Relaxed structures: SnS

The crystal structure of SnS at 1.5 GPa was changed from rocksalt to NiAs type or wurtzite. The composition was held, and the atoms and the lattice relaxed at 1.5 GPa within each structure's symmetry.

SnS (Fm-3m), at 1.5 GPa, relaxed in PBEsol (VASP):
{"group": "Fm-3m", "cell": {"a": 5.701}, "sites": [["S", "4b", 0, 0, 0.5], ["Sn", "4a", 0, 0, 0]]}

SnS (Fm-3m), at 1.5 GPa, relaxed in MS1 (VASP):
{"group": "Fm-3m", "cell": {"a": 5.772}, "sites": [["S", "4b", 0, 0, 0.5], ["Sn", "4a", 0, 0, 0]]}

SnS (P63/mmc), at 1.5 GPa, relaxed in PBEsol (VASP):
{"group": "P6_3/mmc", "cell": {"a": 3.815, "c": 7.322}, "sites": [["S", "2c", "1/3", "2/3", 0.25], ["Sn", "2a", 0, 0, 0]]}

SnS (P63/mmc), at 1.5 GPa, relaxed in MS1 (VASP):
{"group": "P6_3/mmc", "cell": {"a": 3.908, "c": 7.331}, "sites": [["S", "2c", "1/3", "2/3", 0.25], ["Sn", "2a", 0, 0, 0]]}

SnS (P63/mmc), at 1.5 GPa, relaxed in r2SCAN (GPAW):
{"group": "P6_3/mmc", "cell": {"a": 3.891, "c": 7.32}, "sites": [["S", "2c", "1/3", "2/3", 0.25], ["Sn", "2a", 0, 0, 0]]}

SnS (P63mc), at 1.5 GPa, relaxed in PBEsol (VASP):
{"group": "P6_3mc", "cell": {"a": 4.788, "c": 5.738}, "sites": [["S", "2b", "1/3", "2/3", 0.4423], ["Sn", "2b", "1/3", "2/3", 0.9337]]}

SnS (P63mc), at 1.5 GPa, relaxed in MS1 (VASP):
{"group": "P6_3mc", "cell": {"a": 4.853, "c": 5.834}, "sites": [["S", "2b", "1/3", "2/3", 0.4548], ["Sn", "2b", "1/3", "2/3", 0.9212]]}

SnS (P63mc), at 1.5 GPa, relaxed in r2SCAN (GPAW):
{"group": "P6_3mc", "cell": {"a": 4.834, "c": 5.833}, "sites": [["S", "2b", "1/3", "2/3", 0.4559], ["Sn", "2b", "1/3", "2/3", 0.9201]]}
